Relaxed structures: Hf2SSeTe2

In Hf2SSeTe2, one S atom in 4 was replaced by N, P or As. All runs used one cell of 24 atoms, in which the atoms and the lattice relaxed.

N substituting for S in Hf2SSeTe2 (P3m1), 1 in 4, relaxed in PBE+D3(BJ) (VASP):
{"group": "P3m1", "cell": {"a": 7.459, "c": 12.642}, "sites": [["Hf", "1c", "2/3", "1/3", 0.5216], ["Hf", "1c", "2/3", "1/3", 0.9683], ["Hf", "3d", 0.1518, 0.3037, 0.965], ["Hf", "3d", 0.1667, 0.3333, 0.5211], ["N", "1a", 0, 0, 0.9137], ["S", "3d", 0.5001, 0.0002, 0.8672], ["Se", "1b", "1/3", "2/3", 0.6419], ["Se", "3d", 0.3322, 0.1661, 0.6429], ["Te", "1a", 0, 0, 0.3696], ["Te", "1b", "1/3", "2/3", 0.1136], ["Te", "3d", 0.0001, 0.5001, 0.3705], ["Te", "3d", 0.3375, 0.1687, 0.1237]]}

P substituting for S in Hf2SSeTe2 (P3m1), 1 in 4, relaxed in PBE+D3(BJ) (VASP):
{"group": "P3m1", "cell": {"a": 7.526, "c": 12.599}, "sites": [["Hf", "1c", "2/3", "1/3", 0.5221], ["Hf", "1c", "2/3", "1/3", 0.9725], ["Hf", "3d", 0.1638, 0.3275, 0.9708], ["Hf", "3d", 0.1667, 0.3333, 0.5214], ["P", "1a", 0, 0, 0.8649], ["S", "3d", 0.501, 0.002, 0.8703], ["Se", "1b", "1/3", "2/3", 0.6417], ["Se", "3d", 0.3321, 0.1661, 0.642], ["Te", "1a", 0, 0, 0.3713], ["Te", "1b", "1/3", "2/3", 0.1234], ["Te", "3d", 0.334, 0.167, 0.1252], ["Te", "3d", 0.5002, 0.0003, 0.3717]]}

As substituting for S in Hf2SSeTe2 (P3m1), 1 in 4, relaxed in PBE+D3(BJ) (VASP):
{"group": "P3m1", "cell": {"a": 7.541, "c": 12.598}, "sites": [["As", "1a", 0, 0, 0.8569], ["Hf", "1c", "2/3", "1/3", 0.5209], ["Hf", "1c", "2/3", "1/3", 0.974], ["Hf", "3d", 0.1657, 0.3315, 0.9734], ["Hf", "3d", 0.1668, 0.3335, 0.5202], ["S", "3d", 0.501, 0.0019, 0.872], ["Se", "1b", "1/3", "2/3", 0.6406], ["Se", "3d", 0.3322, 0.1661, 0.6406], ["Te", "1a", 0, 0, 0.3708], ["Te", "1b", "1/3", "2/3", 0.126], ["Te", "3d", 0.3335, 0.1667, 0.1264], ["Te", "3d", 0.5002, 0.0004, 0.371]]}
